Crystal record: V2CoNiSi2 (P-3m1)

V2CoNiSi2 was built from VNiSi (Pnma) by relaxing it anew from a structure of space group P63/mmc, then making a 2 + 2 superlattice of Ni and Co (0001) planes.

Method
We optimised the atoms and lattice with plane-wave r2SCAN in our DFT code, keeping the symmetry. We then ran the hybrid HSE06 (our DFT code) on the result. For comparison we relaxed it with PBEsol (VASP) and the machine-learned potential PET-OMat-S.

Computing times, on virtual CPUs of a shared AMD EPYC server
Method | k-points | One run
r2SCAN (our DFT code) | 9×9×3 | 53 s on 1 CPU
r2SCAN (VASP) | 9×9×3 | not given
PBEsol (VASP) | 9×9×3 | not given
rSCAN (VASP) | 9×9×3 | not given
HSE06 (our DFT code) | 9×9×3 | 71 s on 6 CPUs
PET-OMat-S | n/a | under 1 s on 1 CPU
One run is the wall time to compute the 12-atom cell from scratch, at fixed geometry with those k-points, plus any analysis of its bands, orbitals and charges, which differs between methods.

The properties listed below are for a state with no moment on Co or Ni. HSE06 tends to make a metal's bands too wide and its moments too large, so a GGA is often nearer to measurement. The density of states is a broadened average over interpolated bands, and can be 20% or more from the value at the Fermi level itself.

Properties
Property | r2SCAN | HSE06 | PBEsol | PET-OMat-S
Formation energy (eV/atom) | −0.479 | n/a | −0.577 | −0.505
Volume per atom (Å³) | 11.73 | n/a | 11.62 | 11.99
Bulk modulus (GPa) | n/a | n/a | n/a | 187
Density of states within 0.4 eV of E_F (states/eV per atom) | 0.88 | 0.50 | 0.97 | n/a

It has no band gap in r2SCAN, and the states at the Fermi level are mainly V d. It has none in HSE06 either.

Stability
At 0 K, PET-OMat-S finds no imaginary vibration in a supercell of 48 atoms.

Structure
The crystal is trigonal, P-3m1 (No. 164), with a = 3.974 Å, c = 10.294 Å. Its sites are Si 2d (2/3, 1/3, 0.1099), 2d (1/3, 2/3, 0.3674); V 2c (0, 0, 0.2424), 1a (0, 0, 0), 1b (0, 0, 1/2); Co 2d (1/3, 2/3, 0.1344); Ni 2d (2/3, 1/3, 0.3889).